Orthorhombic Mg2H2SiO5 from first principles

The starting structure is that of H2Zn2SiO5 (Imm2), with Zn replaced by Mg.

Structure relaxed by PBEsol in the program VASP. Also run on that structure: the hybrid PBE0@PBE (GPAW). Relaxed separately: the machine-learned potential MACE-MPA-0.

Computing times, on virtual CPUs of a shared server
Method | k-points | One run
PBEsol (VASP) | 5×5×5 | not given
TPSS (VASP) | 5×5×5 | not given
PBE0@PBE (GPAW) | 3×3×3 | 5.9 min on 6 CPUs
MACE-MPA-0 | n/a | under 1 s on 1 CPU
One run is the wall time to compute the 20-atom cell from scratch, at fixed geometry with those k-points, plus any analysis of its bands, orbitals and charges, which differs between methods.

{"space_group": "Imm2 (No. 44)", "abc_angstrom": [8.502, 10.793, 5.043], "angles": [90, 90, 90], "sites": [["H", "4c", 0.1167, 0, 0.6753], ["H", "4c", 0.089, 0, 0.1711], ["O", "8e", 0.3405, 0.2069, 0.1306], ["O", "4d", 0, 0.3414, 0.1847], ["O", "4c", 0.1934, 0, 0.5298], ["O", "2b", 0.5, 0, 0.1074], ["O", "2a", 0, 0, 0.0445], ["Mg", "8e", 0.2963, 0.1612, 0.4995], ["Si", "4d", 0, 0.3542, 0.5062]]}

Band gap (eV): PBEsol gives 4.32, PBE0@PBE gives 6.94
Formation energy (eV/atom): PBEsol gives −2.335, MACE-MPA-0 gives −2.423
Volume per atom (Å³): PBEsol gives 11.57, MACE-MPA-0 gives 12.04
Bulk modulus (GPa): MACE-MPA-0 gives 69
Harmonic-mean electron mass (m_e): PBEsol gives 0.462

In PBEsol the gap is indirect; the valence edge is mainly O p; the conduction edge is mainly O s and Mg s.

At 0 K, MACE-MPA-0 finds no imaginary vibration at the zone centre.